Relaxed structures: LiGaSi2O6

In LiGaSi2O6, one Si atom in 8 was replaced by Ge, Sb or Bi. All runs used one cell of 40 atoms, in which the atoms and the lattice relaxed.

LiGaSi2O6 (C2/c), relaxed in HSE06:
{"group": "C2/c", "cell": {"a": 9.592, "b": 8.63, "c": 5.276, "beta": 110.63}, "sites": [["Ga", "4e", 0, 0.3991, 0.75], ["Li", "4e", 0, 0.2477, 0.25], ["O", "8f", 0.1142, 0.4165, 0.1433], ["O", "8f", 0.132, 0.2599, 0.6695], ["O", "8f", 0.1443, 0.0034, 0.9535], ["Si", "8f", 0.2027, 0.0907, 0.7379]]}

LiGaSi2O6 (C2/c), relaxed in PBEsol:
{"group": "C2/c", "cell": {"a": 9.579, "b": 8.605, "c": 5.287, "beta": 110.31}, "sites": [["Ga", "4e", 0, 0.4011, 0.75], ["Li", "4e", 0, 0.2425, 0.25], ["O", "8f", 0.1133, 0.4156, 0.1442], ["O", "8f", 0.1333, 0.2624, 0.6687], ["O", "8f", 0.1422, 0.0046, 0.9551], ["Si", "8f", 0.2028, 0.0914, 0.7393]]}

LiGaSi2O6 (C2/c), relaxed in r2SCAN:
{"group": "C2/c", "cell": {"a": 9.562, "b": 8.594, "c": 5.274, "beta": 110.34}, "sites": [["Ga", "4e", 0, 0.4013, 0.75], ["Li", "4e", 0, 0.2429, 0.25], ["O", "8f", 0.114, 0.4159, 0.1444], ["O", "8f", 0.133, 0.2616, 0.6707], ["O", "8f", 0.1431, 0.0035, 0.9538], ["Si", "8f", 0.2026, 0.0912, 0.7384]]}

LiGaSi2O6 (C2/c), relaxed in r2SCAN+D3(BJ):
{"group": "C2/c", "cell": {"a": 9.521, "b": 8.552, "c": 5.259, "beta": 110.2}, "sites": [["Ga", "4e", 0, 0.4023, 0.75], ["Li", "4e", 0, 0.2412, 0.25], ["O", "8f", 0.1139, 0.4154, 0.1451], ["O", "8f", 0.1335, 0.2628, 0.6697], ["O", "8f", 0.1422, 0.0042, 0.9539], ["Si", "8f", 0.2024, 0.0915, 0.738]]}

Ge substituting for Si in LiGaSi2O6 (C2/c), 1 in 8, relaxed in PBEsol:
40
Lattice="-2.9635 -4.2943 -4.9774 -2.9832 4.3256 -4.9931 6.6336 4.3038 -4.996" pbc="T T T"
O 1.157 4.23 -12.763
Ge 1.276 5.131 -11.266
Li -0.685 2.294 -11.206
O 2.687 2.301 -10.829
O -1.971 0.764 -10.686
O 2.935 5.044 -10.674
O 0.187 4.317 -10.169
O 2.186 0.016 -9.763
O -0.154 2.027 -9.089
Si -4.418 -0.777 -8.782
Li 3.181 2.141 -8.751
Si 0.35 3.514 -8.753
Si 1.237 -0.769 -8.696
Ga -1.604 0.867 -8.71
Ga 3.225 5.184 -8.725
O 1.757 6.365 -8.426
O -3.012 2.083 -8.285
O -2.876 -0.69 -8.188
O 1.904 3.618 -8.204
O -0.626 4.234 -7.668
O 1.299 0.002 -7.252
O -1.21 0.717 -6.759
O 3.553 5.095 -6.781
O 3.714 2.375 -6.716
O -1.089 -2.059 -6.648
Si -0.561 5.099 -6.287
Ga -2.487 -0.843 -6.218
Si 0.337 0.768 -6.176
Li -2.438 2.227 -6.224
Ga 2.255 3.496 -6.238
Si 5.105 5.124 -6.201
O 0.876 2.243 -5.833
O -1.522 4.346 -5.212
O 0.38 -0.053 -4.762
O -2.131 -0.741 -4.259
O 2.643 3.583 -4.283
O -1.951 2.03 -4.155
Si -0.589 -0.781 -3.667
Li 1.366 2.103 -3.75
O -0.549 0.077 -2.276

Sb substituting for Si in LiGaSi2O6 (C2/c), 1 in 8, spin-polarized, relaxed in HSE06:
40
Lattice="-2.9879 -4.3407 -4.8721 -2.967 4.4772 -5.0064 6.7304 4.5058 -5.0533" pbc="T T T"
O 1.28 4.616 -12.751
Li -0.711 2.508 -11.367
Sb 1.131 5.442 -11.025
O 2.874 2.485 -10.772
O 3.043 5.265 -10.651
O -1.941 0.91 -10.628
O 0.221 3.825 -10.258
O 2.16 0.248 -9.708
Li 3.305 2.513 -8.778
Ga 3.441 5.559 -8.778
Si -4.422 -0.598 -8.717
Si 1.263 -0.614 -8.674
Si 0.377 3.498 -8.668
Ga -1.616 0.97 -8.621
O -0.051 1.971 -8.61
O 1.895 6.721 -8.601
O -2.926 2.311 -8.269
O 1.904 3.836 -8.195
O -2.882 -0.56 -8.121
O -0.555 4.446 -7.727
O 1.297 0.007 -7.165
O 3.693 5.453 -6.889
O 3.758 2.689 -6.844
O -1.221 0.736 -6.655
O -1.078 -2.059 -6.599
Ga 2.24 3.671 -6.29
Si -0.514 5.305 -6.35
Li -2.449 2.252 -6.212
Si 5.21 5.406 -6.244
Ga -2.456 -0.813 -6.145
Si 0.337 0.851 -6.143
O 0.955 2.304 -5.835
O -1.437 4.581 -5.236
O 0.392 0.077 -4.702
O 2.697 3.718 -4.357
O -2.069 -0.64 -4.209
O -1.934 2.267 -4.214
Li 1.378 2.283 -3.787
Si -0.533 -0.709 -3.619
O -0.548 0.114 -2.224

Sb substituting for Si in LiGaSi2O6 (C2/c), 1 in 8, spin-polarized, relaxed in PBEsol:
40
Lattice="-3.1089 -4.3789 -4.8576 -2.9316 4.4458 -5.0242 6.959 4.6459 -5.1013" pbc="T T T"
O 1.441 4.625 -12.709
Li -0.549 2.486 -11.089
Sb 1.408 5.566 -10.99
O 3.041 2.622 -10.794
O -1.982 0.828 -10.655
O 3.391 5.4 -10.743
O 0.191 4.132 -10.212
O -4.517 0.396 -9.994
O 2.177 0.396 -9.762
O -0.121 2.021 -8.943
Ga 3.812 5.815 -8.894
O 2.101 6.764 -8.888
Si 1.287 -0.553 -8.781
Li 3.425 2.657 -8.802
Si -4.456 -0.58 -8.688
Si 0.36 3.533 -8.696
Ga -1.604 0.923 -8.644
O -2.94 2.229 -8.23
O 1.889 3.753 -8.185
O -2.894 -0.588 -8.124
O -0.606 4.298 -7.612
O 1.342 -0.016 -7.237
O 3.962 5.739 -7.029
O 3.855 2.808 -6.849
O -1.111 -2.06 -6.658
O -1.149 0.737 -6.715
Li -2.349 2.274 -6.291
Ga 2.221 3.582 -6.316
Si -0.456 5.306 -6.336
Si 5.444 5.597 -6.314
Ga -2.486 -0.834 -6.146
Si 0.397 0.765 -6.146
O 1.02 2.215 -5.778
O 0.41 -0.068 -4.737
O 2.804 3.751 -4.404
O -1.803 2.333 -4.344
O -2.091 -0.648 -4.185
Li 1.472 2.306 -3.783
Si -0.547 -0.751 -3.601
O -0.526 0.12 -2.219

Sb substituting for Si in LiGaSi2O6 (C2/c), 1 in 8, spin-polarized, relaxed in r2SCAN:
40
Lattice="-2.9636 -4.3079 -4.9003 -2.9804 4.4646 -5.0314 6.6379 4.4523 -5.0423" pbc="T T T"
O 1.174 4.594 -12.797
Li -0.793 2.513 -11.422
Sb 1.03 5.416 -11.059
O 2.777 2.465 -10.796
O -1.963 0.929 -10.667
O 2.943 5.228 -10.684
O 0.16 3.772 -10.282
O 2.133 0.212 -9.733
Si -4.435 -0.603 -8.752
Li 3.259 2.402 -8.796
Ga 3.306 5.439 -8.78
Si 1.226 -0.627 -8.683
Ga -1.63 0.96 -8.655
Si 0.35 3.476 -8.692
O -0.041 1.941 -8.613
O 1.794 6.654 -8.593
O -2.929 2.316 -8.331
O -2.893 -0.553 -8.159
O 1.885 3.839 -8.241
O -0.589 4.421 -7.752
O 1.276 0.007 -7.175
O 3.727 2.681 -6.864
O 3.584 5.371 -6.859
O -1.246 0.751 -6.676
O -1.086 -2.043 -6.611
Si -0.559 5.272 -6.366
Ga 2.233 3.706 -6.304
Ga -2.464 -0.786 -6.178
Si 0.314 0.879 -6.172
Li -2.47 2.295 -6.227
Si 5.117 5.343 -6.241
O 0.923 2.339 -5.885
O -1.481 4.516 -5.266
O 0.387 0.133 -4.712
O 2.64 3.688 -4.348
O -2.069 -0.64 -4.235
O -1.962 2.22 -4.186
Li 1.323 2.221 -3.804
Si -0.531 -0.691 -3.645
O -0.543 0.125 -2.242

Sb substituting for Si in LiGaSi2O6 (C2/c), 1 in 8, spin-polarized, relaxed in r2SCAN+D3(BJ):
40
Lattice="-2.95 -4.2874 -4.8915 -2.969 4.4464 -5.0236 6.5939 4.4319 -5.0256" pbc="T T T"
O 1.138 4.58 -12.772
Li -0.811 2.508 -11.403
Sb 0.997 5.394 -11.031
O 2.745 2.461 -10.759
O 2.905 5.211 -10.665
O -1.959 0.937 -10.646
O 0.148 3.739 -10.263
O 2.124 0.201 -9.708
Li 3.246 2.369 -8.77
Ga 3.27 5.398 -8.759
Si -4.426 -0.6 -8.738
Si 1.212 -0.628 -8.658
Si 0.348 3.454 -8.674
Ga -1.627 0.953 -8.639
O -0.029 1.918 -8.584
O 1.763 6.611 -8.568
O -2.919 2.307 -8.318
O 1.881 3.826 -8.229
O -2.887 -0.552 -8.146
O -0.594 4.4 -7.741
O 1.271 0.005 -7.151
O 3.718 2.679 -6.845
O 3.55 5.348 -6.831
O -1.251 0.756 -6.659
O -1.083 -2.024 -6.602
Si -0.564 5.253 -6.356
Ga 2.226 3.704 -6.289
Ga -2.46 -0.774 -6.169
Si 0.307 0.887 -6.162
Li -2.475 2.299 -6.215
Si 5.082 5.319 -6.217
O 0.909 2.348 -5.881
O -1.489 4.497 -5.261
O 0.39 0.151 -4.698
O 2.616 3.668 -4.332
O -2.061 -0.635 -4.226
O -1.958 2.201 -4.177
Li 1.304 2.196 -3.797
Si -0.526 -0.681 -3.638
O -0.531 0.135 -2.238

Bi substituting for Si in LiGaSi2O6 (C2/c), 1 in 8, spin-polarized, relaxed in HSE06:
40
Lattice="-3.1284 -4.4409 -4.8177 -2.9928 4.5325 -4.9782 7.1274 4.6853 -5.1126" pbc="T T T"
O 1.569 4.613 -12.722
Li -0.443 2.411 -10.904
Bi 1.525 5.616 -10.941
O 3.19 2.626 -10.85
O 3.615 5.406 -10.526
O 0.171 4.237 -10.113
O -4.486 0.471 -9.907
O 2.172 0.479 -9.784
O -0.164 2.08 -8.937
Ga 3.871 6.257 -8.864
O 2.16 7.04 -8.905
Si 1.321 -0.459 -8.778
Li 3.503 2.827 -8.788
Si -4.433 -0.534 -8.647
Ga -1.598 0.939 -8.568
Si 0.326 3.573 -8.634
O -2.852 2.283 -8.064
O 1.845 3.744 -8.117
O -2.895 -0.546 -8.041
O -0.609 4.303 -7.522
O 1.382 0.078 -7.246
O 4.106 5.902 -7.09
O 3.814 2.819 -6.816
O -1.083 -2.166 -6.703
O -1.09 0.684 -6.658
Si 5.582 5.684 -6.382
Ga 2.18 3.557 -6.266
Si -0.442 5.385 -6.324
Li -2.244 2.181 -6.233
Ga -2.427 -0.917 -6.051
Si 0.445 0.726 -6.077
O 1.132 5.254 -5.777
O 1.039 2.179 -5.673
O 0.445 -0.154 -4.71
O -1.766 2.453 -4.366
O 2.859 3.846 -4.406
O -1.974 -0.978 -4.217
Li 1.496 2.406 -3.746
Si -0.505 -0.855 -3.573
O -0.615 0.091 -2.245

Bi substituting for Si in LiGaSi2O6 (C2/c), 1 in 8, spin-polarized, relaxed in PBEsol:
40
Lattice="-3.1636 -4.3867 -4.872 -2.9464 4.4291 -5.042 7.0759 4.6735 -5.127" pbc="T T T"
O 1.461 4.48 -12.791
Li -0.498 2.565 -11.12
Bi 1.501 5.572 -11.015
O 3.112 2.66 -10.846
O 3.61 5.431 -10.785
O 0.049 4.304 -10.11
O -4.565 0.443 -9.956
O 2.159 0.473 -9.811
O -0.165 2.037 -9.075
Ga 3.987 5.902 -8.966
O 2.22 6.805 -9.01
Si 1.306 -0.522 -8.841
Li 3.445 2.734 -8.849
Si -4.472 -0.612 -8.714
Ga -1.607 0.901 -8.68
Si 0.298 3.529 -8.689
O -2.936 2.204 -8.228
O 1.838 3.73 -8.216
O -2.909 -0.596 -8.143
O -0.655 4.147 -7.502
O 1.376 -0.049 -7.27
O 4.081 5.844 -7.107
O 3.861 2.902 -6.899
O -1.097 0.71 -6.774
O -1.14 -2.111 -6.713
Si 5.543 5.654 -6.358
Li -2.253 2.263 -6.346
Ga 2.203 3.568 -6.347
Si -0.46 5.265 -6.325
Ga -2.483 -0.86 -6.158
Si 0.432 0.725 -6.161
O 1.066 2.169 -5.784
O 1.134 5.163 -5.813
O 0.389 -0.113 -4.757
O -1.693 2.309 -4.422
O 2.871 3.745 -4.423
O -2.094 -0.7 -4.19
Li 1.513 2.307 -3.805
Si -0.557 -0.775 -3.597
O -0.552 0.117 -2.222

Bi substituting for Si in LiGaSi2O6 (C2/c), 1 in 8, spin-polarized, relaxed in r2SCAN:
40
Lattice="-3.137 -4.3846 -4.8552 -2.9442 4.4473 -5.0282 7.0426 4.6651 -5.1208" pbc="T T T"
O 1.472 4.536 -12.784
Li -0.506 2.508 -11.079
Bi 1.462 5.582 -11.002
O 3.109 2.643 -10.835
O 3.554 5.418 -10.74
O 0.088 4.215 -10.138
O -4.52 0.423 -9.967
O 2.158 0.461 -9.788
O -0.157 2.031 -8.997
O 2.198 6.837 -8.956
Ga 3.931 5.916 -8.936
Si 1.312 -0.515 -8.804
Li 3.44 2.737 -8.831
Si -4.449 -0.594 -8.704
Si 0.312 3.526 -8.681
Ga -1.604 0.908 -8.643
O -2.92 2.23 -8.218
O 1.839 3.738 -8.196
O -2.899 -0.578 -8.121
O -0.63 4.22 -7.542
O 1.361 -0.01 -7.254
O 4.063 5.823 -7.088
O 3.848 2.905 -6.885
O -1.121 -2.097 -6.677
O -1.102 0.717 -6.736
Li -2.281 2.253 -6.316
Ga 2.198 3.585 -6.328
Si -0.454 5.293 -6.333
Si 5.52 5.636 -6.345
Ga -2.47 -0.849 -6.128
Si 0.425 0.741 -6.138
O 1.06 2.183 -5.775
O 1.128 5.184 -5.807
O 0.393 -0.088 -4.735
O -1.716 2.325 -4.391
O 2.859 3.753 -4.415
O -2.07 -0.703 -4.185
Li 1.496 2.326 -3.785
Si -0.546 -0.771 -3.589
O -0.554 0.106 -2.213
